Relaxed structures: MgO

Films of MgO with (110) faces were cut to different thicknesses. Each has the bulk's composition, and bare surfaces. The in-plane lattice was held at the bulk's, and all atoms relaxed.

The (110) surface of MgO (Fm-3m), 6.0 Å film, relaxed in r2SCAN:
8
Lattice="2.973 0 0 0 4.2044 0 0 0 17.4629" pbc="T T F"
O 1.982 0.701 6.549
Mg 1.982 2.803 6.648
Mg 0.495 0.701 7.885
O 0.495 2.803 7.964
O 1.982 0.701 9.499
Mg 1.982 2.803 9.578
Mg 0.495 0.701 10.815
O 0.495 2.803 10.914

The (110) surface of MgO (Fm-3m), 10.4 Å film, relaxed in r2SCAN:
14
Lattice="2.973 0 0 0 4.2044 0 0 0 21.9258" pbc="T T F"
O 1.982 0.701 6.551
Mg 1.982 2.803 6.635
Mg 0.495 0.701 7.918
O 0.495 2.803 7.972
O 1.982 0.701 9.482
Mg 1.982 2.803 9.498
Mg 0.495 0.701 10.963
O 0.495 2.803 10.963
O 1.982 0.701 12.443
Mg 1.982 2.803 12.428
Mg 0.495 0.701 14.008
O 0.495 2.803 13.954
Mg 1.982 2.803 15.291
O 1.982 0.701 15.374

The (110) surface of MgO (Fm-3m), 10.4 Å film, relaxed in PBE:
14
Lattice="3.0079 0 0 0 4.2538 0 0 0 21.9258" pbc="T T F"
O 2.005 0.709 6.5
Mg 2.005 2.836 6.587
Mg 0.501 0.709 7.876
O 0.501 2.836 7.933
O 2.005 0.709 9.466
Mg 2.005 2.836 9.482
Mg 0.501 0.709 10.963
O 0.501 2.836 10.963
Mg 2.005 2.836 12.443
O 2.005 0.709 12.46
Mg 0.501 0.709 14.05
O 0.501 2.836 13.992
Mg 2.005 2.836 15.339
O 2.005 0.709 15.426

The (110) surface of MgO (Fm-3m), 14.9 Å film, relaxed in r2SCAN:
20
Lattice="2.973 0 0 0 4.2044 0 0 0 26.3887" pbc="T T F"
O 1.982 0.701 6.553
Mg 1.982 2.803 6.637
Mg 0.495 0.701 7.918
O 0.495 2.803 7.974
O 1.982 0.701 9.484
Mg 1.982 2.803 9.505
Mg 0.495 0.701 10.953
O 0.495 2.803 10.963
O 1.982 0.701 12.452
Mg 1.982 2.803 12.457
Mg 0.495 0.701 13.931
O 0.495 2.803 13.937
O 1.982 0.701 15.426
Mg 1.982 2.803 15.436
Mg 0.495 0.701 16.884
O 0.495 2.803 16.904
O 1.982 0.701 18.415
Mg 1.982 2.803 18.471
Mg 0.495 0.701 19.751
O 0.495 2.803 19.836

The (110) surface of MgO (Fm-3m), 14.9 Å film, relaxed in PBE:
20
Lattice="3.0079 0 0 0 4.2538 0 0 0 26.3887" pbc="T T F"
O 2.005 0.709 6.475
Mg 2.005 2.836 6.563
Mg 0.501 0.709 7.849
O 0.501 2.836 7.909
O 2.005 0.709 9.443
Mg 2.005 2.836 9.463
Mg 0.501 0.709 10.925
O 0.501 2.836 10.936
O 2.005 0.709 12.443
Mg 2.005 2.836 12.45
Mg 0.501 0.709 13.939
O 0.501 2.836 13.945
O 2.005 0.709 15.453
Mg 2.005 2.836 15.464
Mg 0.501 0.709 16.925
O 0.501 2.836 16.946
O 2.005 0.709 18.48
Mg 2.005 2.836 18.539
Mg 0.501 0.709 19.825
O 0.501 2.836 19.914

The (110) surface of MgO (Fm-3m), 19.3 Å film, relaxed in r2SCAN:
26
Lattice="2.973 0 0 0 4.2044 0 0 0 30.8516" pbc="T T F"
O 1.982 0.701 6.555
Mg 1.982 2.803 6.639
Mg 0.495 0.701 7.92
O 0.495 2.803 7.975
O 1.982 0.701 9.486
Mg 1.982 2.803 9.506
Mg 0.495 0.701 10.955
O 0.495 2.803 10.965
O 1.982 0.701 12.453
Mg 1.982 2.803 12.457
Mg 0.495 0.701 13.938
O 0.495 2.803 13.939
O 1.982 0.701 15.426
Mg 1.982 2.803 15.426
Mg 0.495 0.701 16.914
O 0.495 2.803 16.912
O 1.982 0.701 18.398
Mg 1.982 2.803 18.395
Mg 0.495 0.701 19.896
O 0.495 2.803 19.887
Mg 1.982 2.803 21.346
O 1.982 0.701 21.365
Mg 0.495 0.701 22.932
O 0.495 2.803 22.876
Mg 1.982 2.803 24.212
O 1.982 0.701 24.297

The (110) surface of MgO (Fm-3m), 19.3 Å film, relaxed in PBE:
26
Lattice="3.0079 0 0 0 4.2538 0 0 0 30.8516" pbc="T T F"
O 2.005 0.709 6.451
Mg 2.005 2.836 6.539
Mg 0.501 0.709 7.825
O 0.501 2.836 7.884
O 2.005 0.709 9.418
Mg 2.005 2.836 9.438
Mg 0.501 0.709 10.902
O 0.501 2.836 10.912
O 2.005 0.709 12.419
Mg 2.005 2.836 12.423
Mg 0.501 0.709 13.92
O 0.501 2.836 13.922
O 2.005 0.709 15.426
Mg 2.005 2.836 15.426
Mg 0.501 0.709 16.932
O 0.501 2.836 16.93
O 2.005 0.709 18.433
Mg 2.005 2.836 18.429
O 0.501 2.836 19.94
Mg 0.501 0.709 19.95
O 2.005 0.709 21.433
Mg 2.005 2.836 21.413
Mg 0.501 0.709 23.027
O 0.501 2.836 22.967
Mg 2.005 2.836 24.313
O 2.005 0.709 24.401
